Relaxed structures: InGaAl4P6

One point defect at a time was put into InGaAl4P6: Al vacancy (site 4 of 4); P vacancy (site 4 of 6); Al-on-In antisite. The perfect cell has 48 atoms. Its lattice was held, and the atoms relaxed.

InGaAl4P6 (P3m1), relaxed in r2SCAN:
{"group": "P3m1", "cell": {"a": 3.919, "c": 19.237}, "sites": [["Al", "1a", 0, 0, 0.1739], ["Al", "1a", 0, 0, 0.6631], ["Al", "1b", "1/3", "2/3", 0.8267], ["Al", "1c", "2/3", "1/3", 0.4998], ["Ga", "1b", "1/3", "2/3", 0.3365], ["In", "1c", "2/3", "1/3", 0.9989], ["P", "1a", 0, 0, 0.0516], ["P", "1a", 0, 0, 0.5398], ["P", "1b", "1/3", "2/3", 0.2134], ["P", "1b", "1/3", "2/3", 0.7033], ["P", "1c", "2/3", "1/3", 0.3767], ["P", "1c", "2/3", "1/3", 0.8663]]}

InGaAl4P6 (P3m1), relaxed in r2SCAN+D4:
{"group": "P3m1", "cell": {"a": 3.906, "c": 19.176}, "sites": [["Al", "1a", 0, 0, 0.5002], ["Al", "1b", "1/3", "2/3", 0.3369], ["Al", "1b", "1/3", "2/3", 0.826], ["Al", "1c", "2/3", "1/3", 0.1733], ["Ga", "1c", "2/3", "1/3", 0.6634], ["In", "1a", 0, 0, 0.0012], ["P", "1a", 0, 0, 0.1337], ["P", "1a", 0, 0, 0.6233], ["P", "1b", "1/3", "2/3", 0.4603], ["P", "1b", "1/3", "2/3", 0.9483], ["P", "1c", "2/3", "1/3", 0.2968], ["P", "1c", "2/3", "1/3", 0.7865]]}

A neutral Al vacancy (site 4 of 4) in InGaAl4P6 (P3m1), 48-atom cell, spin-polarized, relaxed in r2SCAN:
{"group": "P3m1", "cell": {"a": 7.837, "c": 19.237}, "sites": [["Al", "1b", "1/3", "2/3", 0.1747], ["Al", "1b", "1/3", "2/3", 0.6636], ["Al", "1c", "2/3", "1/3", 0.501], ["Al", "3d", 0.1667, 0.3333, 0.5005], ["Al", "3d", 0.333, 0.1665, 0.1739], ["Al", "3d", 0.3336, 0.1668, 0.6646], ["Al", "3d", 0.5002, 0.0004, 0.8265], ["Ga", "1a", 0, 0, 0.337], ["Ga", "3d", 0.5001, 0.0001, 0.3371], ["In", "1c", "2/3", "1/3", 0.9982], ["In", "3d", 0.1668, 0.3336, 0.9955], ["P", "1a", 0, 0, 0.2137], ["P", "1a", 0, 0, 0.7012], ["P", "1b", "1/3", "2/3", 0.0519], ["P", "1b", "1/3", "2/3", 0.5401], ["P", "1c", "2/3", "1/3", 0.3775], ["P", "1c", "2/3", "1/3", 0.8662], ["P", "3d", 0.1666, 0.3332, 0.3771], ["P", "3d", 0.1685, 0.337, 0.8654], ["P", "3d", 0.332, 0.166, 0.0513], ["P", "3d", 0.3326, 0.1663, 0.5404], ["P", "3d", 0.5, 0.0001, 0.7033], ["P", "3d", 0.5003, 0.0005, 0.2137]]}

A neutral Al vacancy (site 4 of 4) in InGaAl4P6 (P3m1), 48-atom cell, spin-polarized, relaxed in PBEsol:
{"group": "P3m1", "cell": {"a": 7.821, "c": 19.186}, "sites": [["Al", "1b", "1/3", "2/3", 0.1737], ["Al", "1b", "1/3", "2/3", 0.6642], ["Al", "1c", "2/3", "1/3", 0.5024], ["Al", "3d", 0.002, 0.501, 0.8271], ["Al", "3d", 0.1666, 0.3331, 0.501], ["Al", "3d", 0.3299, 0.165, 0.6662], ["Al", "3d", 0.333, 0.1665, 0.1736], ["Ga", "1a", 0, 0, 0.3371], ["Ga", "3d", 0.5001, 0.0002, 0.3373], ["In", "1c", "2/3", "1/3", 0.9972], ["In", "3d", 0.1666, 0.3332, 0.9932], ["P", "1a", 0, 0, 0.2136], ["P", "1a", 0, 0, 0.7078], ["P", "1b", "1/3", "2/3", 0.0501], ["P", "1b", "1/3", "2/3", 0.5403], ["P", "1c", "2/3", "1/3", 0.378], ["P", "1c", "2/3", "1/3", 0.8658], ["P", "3d", 0.1622, 0.3244, 0.8631], ["P", "3d", 0.1666, 0.3331, 0.3772], ["P", "3d", 0.3311, 0.1656, 0.0506], ["P", "3d", 0.3318, 0.1659, 0.5413], ["P", "3d", 0.5001, 0.0003, 0.7035], ["P", "3d", 0.5002, 0.0003, 0.2136]]}

A neutral Al vacancy (site 4 of 4) in InGaAl4P6 (P3m1), 48-atom cell, spin-polarized, relaxed in r2SCAN+D4:
{"group": "P3m1", "cell": {"a": 7.812, "c": 19.176}, "sites": [["Al", "1b", "1/3", "2/3", 0.1745], ["Al", "1b", "1/3", "2/3", 0.6636], ["Al", "1c", "2/3", "1/3", 0.5013], ["Al", "3d", 0.1666, 0.3333, 0.5006], ["Al", "3d", 0.3329, 0.1665, 0.174], ["Al", "3d", 0.3331, 0.1666, 0.6649], ["Al", "3d", 0.5, 0, 0.8265], ["Ga", "1a", 0, 0, 0.337], ["Ga", "3d", 0.5001, 0.0001, 0.3372], ["In", "1c", "2/3", "1/3", 0.998], ["In", "3d", 0.1666, 0.3332, 0.9949], ["P", "1a", 0, 0, 0.2138], ["P", "1a", 0, 0, 0.7026], ["P", "1b", "1/3", "2/3", 0.0515], ["P", "1b", "1/3", "2/3", 0.54], ["P", "1c", "2/3", "1/3", 0.3776], ["P", "1c", "2/3", "1/3", 0.8661], ["P", "3d", 0, 0.5, 0.7033], ["P", "3d", 0.1666, 0.3332, 0.3772], ["P", "3d", 0.167, 0.3341, 0.8647], ["P", "3d", 0.3318, 0.1659, 0.0514], ["P", "3d", 0.3324, 0.1662, 0.5406], ["P", "3d", 0.5002, 0.0004, 0.2138]]}

A neutral P vacancy (site 4 of 6) in InGaAl4P6 (P3m1), 48-atom cell, spin-polarized, relaxed in r2SCAN:
{"group": "P3m1", "cell": {"a": 7.837, "c": 19.237}, "sites": [["Al", "1a", 0, 0, 0.1744], ["Al", "1a", 0, 0, 0.6429], ["Al", "1b", "1/3", "2/3", 0.5005], ["Al", "1c", "2/3", "1/3", 0.826], ["Al", "3d", 0.0021, 0.501, 0.6638], ["Al", "3d", 0.1645, 0.329, 0.8232], ["Al", "3d", 0.3296, 0.1648, 0.5053], ["Al", "3d", 0.5001, 0.0003, 0.1746], ["Ga", "1c", "2/3", "1/3", 0.3416], ["Ga", "3d", 0.1664, 0.3328, 0.3382], ["In", "1b", "1/3", "2/3", 0.9959], ["In", "3d", 0.3333, 0.1666, 0.9985], ["P", "1a", 0, 0, 0.0518], ["P", "1b", "1/3", "2/3", 0.3777], ["P", "1b", "1/3", "2/3", 0.8614], ["P", "1c", "2/3", "1/3", 0.2161], ["P", "1c", "2/3", "1/3", 0.7028], ["P", "3d", 0.0014, 0.5007, 0.0514], ["P", "3d", 0.0016, 0.5008, 0.5411], ["P", "3d", 0.1622, 0.3244, 0.6988], ["P", "3d", 0.1664, 0.3329, 0.2147], ["P", "3d", 0.3289, 0.1645, 0.3813], ["P", "3d", 0.3329, 0.1665, 0.8655]]}

A neutral P vacancy (site 4 of 6) in InGaAl4P6 (P3m1), 48-atom cell, spin-polarized, relaxed in PBEsol:
{"group": "P3m1", "cell": {"a": 7.821, "c": 19.186}, "sites": [["Al", "1a", 0, 0, 0.1744], ["Al", "1a", 0, 0, 0.6402], ["Al", "1b", "1/3", "2/3", 0.5008], ["Al", "1c", "2/3", "1/3", 0.826], ["Al", "3d", 0.0025, 0.5013, 0.664], ["Al", "3d", 0.1641, 0.3283, 0.8229], ["Al", "3d", 0.3253, 0.1627, 0.5062], ["Al", "3d", 0.5002, 0.0005, 0.1747], ["Ga", "1c", "2/3", "1/3", 0.3428], ["Ga", "3d", 0.1664, 0.3328, 0.3384], ["In", "1b", "1/3", "2/3", 0.9952], ["In", "3d", 0.3334, 0.1667, 0.9984], ["P", "1a", 0, 0, 0.0516], ["P", "1b", "1/3", "2/3", 0.3776], ["P", "1b", "1/3", "2/3", 0.8607], ["P", "1c", "2/3", "1/3", 0.2168], ["P", "1c", "2/3", "1/3", 0.7027], ["P", "3d", 0.0011, 0.5006, 0.541], ["P", "3d", 0.0018, 0.5009, 0.0512], ["P", "3d", 0.1611, 0.3222, 0.6981], ["P", "3d", 0.1664, 0.3329, 0.2148], ["P", "3d", 0.3282, 0.1641, 0.3818], ["P", "3d", 0.3329, 0.1665, 0.8657]]}

A neutral P vacancy (site 4 of 6) in InGaAl4P6 (P3m1), 48-atom cell, spin-polarized, relaxed in r2SCAN+D4:
{"group": "P3m1", "cell": {"a": 7.812, "c": 19.176}, "sites": [["Al", "1a", 0, 0, 0.1745], ["Al", "1a", 0, 0, 0.6417], ["Al", "1b", "1/3", "2/3", 0.5006], ["Al", "1c", "2/3", "1/3", 0.8259], ["Al", "3d", 0.0022, 0.5011, 0.6638], ["Al", "3d", 0.1644, 0.3287, 0.8229], ["Al", "3d", 0.3281, 0.164, 0.5056], ["Al", "3d", 0.5002, 0.0003, 0.1748], ["Ga", "1c", "2/3", "1/3", 0.3421], ["Ga", "3d", 0.1664, 0.3328, 0.3382], ["In", "1b", "1/3", "2/3", 0.9956], ["In", "3d", 0.3333, 0.1667, 0.9984], ["P", "1a", 0, 0, 0.0519], ["P", "1b", "1/3", "2/3", 0.3777], ["P", "1b", "1/3", "2/3", 0.861], ["P", "1c", "2/3", "1/3", 0.2165], ["P", "1c", "2/3", "1/3", 0.7027], ["P", "3d", 0.0015, 0.5007, 0.541], ["P", "3d", 0.0015, 0.5008, 0.0516], ["P", "3d", 0.1618, 0.3236, 0.6985], ["P", "3d", 0.1664, 0.3329, 0.2148], ["P", "3d", 0.3286, 0.1643, 0.3815], ["P", "3d", 0.3329, 0.1665, 0.8655]]}

A neutral Al-on-In antisite in InGaAl4P6 (P3m1), 48-atom cell, relaxed in r2SCAN:
{"group": "P3m1", "cell": {"a": 7.837, "c": 19.237}, "sites": [["Al", "1a", 0, 0, 0.0006], ["Al", "1a", 0, 0, 0.4998], ["Al", "1b", "1/3", "2/3", 0.827], ["Al", "1c", "2/3", "1/3", 0.1737], ["Al", "1c", "2/3", "1/3", 0.665], ["Al", "3d", 0, 0.5, 0.4997], ["Al", "3d", 0.1655, 0.331, 0.1715], ["Al", "3d", 0.1665, 0.333, 0.6636], ["Al", "3d", 0.3303, 0.1651, 0.829], ["Ga", "1b", "1/3", "2/3", 0.3345], ["Ga", "3d", 0.333, 0.1665, 0.336], ["In", "3d", 0.0007, 0.5004, 0.9991], ["P", "1a", 0, 0, 0.3766], ["P", "1a", 0, 0, 0.8746], ["P", "1b", "1/3", "2/3", 0.21], ["P", "1b", "1/3", "2/3", 0.7035], ["P", "1c", "2/3", "1/3", 0.0516], ["P", "1c", "2/3", "1/3", 0.5407], ["P", "3d", 0.0001, 0.5001, 0.8666], ["P", "3d", 0.0005, 0.5002, 0.3761], ["P", "3d", 0.1588, 0.3176, 0.0481], ["P", "3d", 0.1666, 0.3332, 0.54], ["P", "3d", 0.3318, 0.1659, 0.705], ["P", "3d", 0.3329, 0.1664, 0.2127]]}

A neutral Al-on-In antisite in InGaAl4P6 (P3m1), 48-atom cell, relaxed in PBEsol:
{"group": "P3m1", "cell": {"a": 7.821, "c": 19.186}, "sites": [["Al", "1a", 0, 0, 0.0003], ["Al", "1a", 0, 0, 0.4998], ["Al", "1b", "1/3", "2/3", 0.8273], ["Al", "1c", "2/3", "1/3", 0.1737], ["Al", "1c", "2/3", "1/3", 0.6651], ["Al", "3d", 0.1656, 0.3311, 0.1715], ["Al", "3d", 0.1665, 0.333, 0.6637], ["Al", "3d", 0.3302, 0.1651, 0.8291], ["Al", "3d", 0.5, 0, 0.4997], ["Ga", "1b", "1/3", "2/3", 0.3345], ["Ga", "3d", 0.333, 0.1665, 0.336], ["In", "3d", 0.0008, 0.5004, 0.9991], ["P", "1a", 0, 0, 0.3764], ["P", "1a", 0, 0, 0.8746], ["P", "1b", "1/3", "2/3", 0.2101], ["P", "1b", "1/3", "2/3", 0.7036], ["P", "1c", "2/3", "1/3", 0.0514], ["P", "1c", "2/3", "1/3", 0.5407], ["P", "3d", 0.0001, 0.5001, 0.8668], ["P", "3d", 0.0005, 0.5003, 0.3759], ["P", "3d", 0.1589, 0.3178, 0.048], ["P", "3d", 0.1666, 0.3332, 0.5399], ["P", "3d", 0.3318, 0.1659, 0.705], ["P", "3d", 0.3329, 0.1664, 0.2128]]}

A neutral Al-on-In antisite in InGaAl4P6 (P3m1), 48-atom cell, relaxed in r2SCAN+D4:
{"group": "P3m1", "cell": {"a": 7.812, "c": 19.176}, "sites": [["Al", "1a", 0, 0, 0.0006], ["Al", "1a", 0, 0, 0.4998], ["Al", "1b", "1/3", "2/3", 0.827], ["Al", "1c", "2/3", "1/3", 0.1738], ["Al", "1c", "2/3", "1/3", 0.665], ["Al", "3d", 0, 0.5, 0.4997], ["Al", "3d", 0.1655, 0.3311, 0.1716], ["Al", "3d", 0.1665, 0.333, 0.6636], ["Al", "3d", 0.3302, 0.1651, 0.8289], ["Ga", "1b", "1/3", "2/3", 0.3345], ["Ga", "3d", 0.333, 0.1665, 0.336], ["In", "3d", 0.0008, 0.5004, 0.999], ["P", "1a", 0, 0, 0.3765], ["P", "1a", 0, 0, 0.8747], ["P", "1b", "1/3", "2/3", 0.2101], ["P", "1b", "1/3", "2/3", 0.7035], ["P", "1c", "2/3", "1/3", 0.0517], ["P", "1c", "2/3", "1/3", 0.5407], ["P", "3d", 0.0001, 0.5001, 0.8666], ["P", "3d", 0.0005, 0.5002, 0.3761], ["P", "3d", 0.1588, 0.3175, 0.0482], ["P", "3d", 0.1666, 0.3332, 0.5399], ["P", "3d", 0.3317, 0.1659, 0.7049], ["P", "3d", 0.3329, 0.1664, 0.2128]]}
